Relaxed structures: CdZnGe2As4

In CdZnGe2As4, a fraction x of the Ge atoms was replaced by Pb. Every composition used one cell of 8 atoms with 2 of these sites, and the atoms and the lattice relaxed.

CdZnGe2As4 (I-4), relaxed in r2SCAN (VASP):
{"group": "I-4", "cell": {"a": 5.821, "c": 11.295}, "sites": [["As", "8g", 0.2352, 0.2384, 0.3701], ["Cd", "2a", 0, 0, 0], ["Ge", "2b", 0, 0, 0.5], ["Ge", "2c", 0, 0.5, 0.25], ["Zn", "2d", 0, 0.5, 0.75]]}

CdZnGe2As4 (I-4), relaxed in SG4 (VASP):
{"group": "I-4", "cell": {"a": 5.793, "c": 11.25}, "sites": [["As", "8g", 0.2371, 0.2384, 0.37], ["Cd", "2a", 0, 0, 0], ["Ge", "2b", 0, 0, 0.5], ["Ge", "2c", 0, 0.5, 0.25], ["Zn", "2d", 0, 0.5, 0.75]]}

CdZnPbGeAs4 (I-4), relaxed in PBEsol (Quantum ESPRESSO):
{"group": "I-4", "cell": {"a": 5.892, "c": 11.887}, "sites": [["As", "8g", 0.2415, 0.7559, 0.1381], ["Cd", "2a", 0, 0, 0], ["Ge", "2c", 0, 0.5, 0.25], ["Pb", "2b", 0, 0, 0.5], ["Zn", "2d", 0, 0.5, 0.75]]}

CdZnPbGeAs4 (I-4), relaxed in SG4 (VASP):
{"group": "I-4", "cell": {"a": 5.884, "c": 11.869}, "sites": [["As", "8g", 0.2412, 0.7555, 0.1383], ["Cd", "2a", 0, 0, 0], ["Ge", "2c", 0, 0.5, 0.25], ["Pb", "2b", 0, 0, 0.5], ["Zn", "2d", 0, 0.5, 0.75]]}

CdZnPb2As4 (I-4), relaxed in PBEsol (Quantum ESPRESSO):
{"group": "I-4", "cell": {"a": 6.042, "c": 12.221}, "sites": [["As", "8g", 0.2247, 0.2629, 0.87], ["Cd", "2a", 0, 0, 0], ["Pb", "2b", 0, 0, 0.5], ["Pb", "2c", 0, 0.5, 0.25], ["Zn", "2d", 0, 0.5, 0.75]]}

CdZnPb2As4 (I-4), relaxed in SG4 (VASP):
{"group": "I-4", "cell": {"a": 6.034, "c": 12.215}, "sites": [["As", "8g", 0.2247, 0.263, 0.87], ["Cd", "2a", 0, 0, 0], ["Pb", "2b", 0, 0, 0.5], ["Pb", "2c", 0, 0.5, 0.25], ["Zn", "2d", 0, 0.5, 0.75]]}
